Computed properties of GeSn4C5 (R3m)

GeSn4C5 was built from GeSi4C5 (R3m; itself made from Si by substitution) by replacing Si by Sn.

How was it computed?
rev-vdW-DF2: plane-wave DFT (VASP), gave the structure

Computing times, on virtual CPUs of a shared server
Method | k-points | One run
rev-vdW-DF2 (VASP) | 12×12×12 | 2.5 min on 12 CPUs
r2SCAN+rVV10 (VASP) | 12×12×12 | 9.6 min on 12 CPUs
One run is the wall time to compute the 10-atom cell from scratch, at fixed geometry with those k-points, plus any analysis of its bands, orbitals and charges, which differs between methods.

An atom moved by 0.8 Å as the cell relaxed, so its bonds may not be those that it was built with. A machine-learned potential finds that this structure, once disturbed, distorts and gains at least 454 meV per atom. The density of states is a broadened average over interpolated bands, and can be 20% or more from the value at the Fermi level itself. The formation energy's elemental references include diamond-cubic C.

Where are the atoms?
The crystal is trigonal (R3m). Its primitive cell in extended XYZ format, in Å:
10
Lattice="-1.4379 2.4905 0 1.4379 2.4905 0 -1.4379 -0.8302 -21.699" pbc="T T T"
C -1.438 2.491 -4.276
C 0 3.321 -6.239
C -1.438 2.491 -5.721
C -1.438 0.83 -20.943
C -1.438 2.491 -20.913
Sn 0 1.66 -2.684
Sn 0 1.66 -11.925
Sn 0 3.321 -8.557
Sn -1.438 2.491 -17.756
Ge 0 1.66 -14.905

What does the calculation predict?
Property | rev-vdW-DF2
Formation energy (eV/atom) | 1.025
Volume per atom (Å³) | 15.54
Density of states at E_F (states/eV per atom) | 0.37

It has no band gap in rev-vdW-DF2, and the states at the Fermi level are mainly Sn p and C p.

What is known of its stability?
In rev-vdW-DF2 it is unstable against its elements.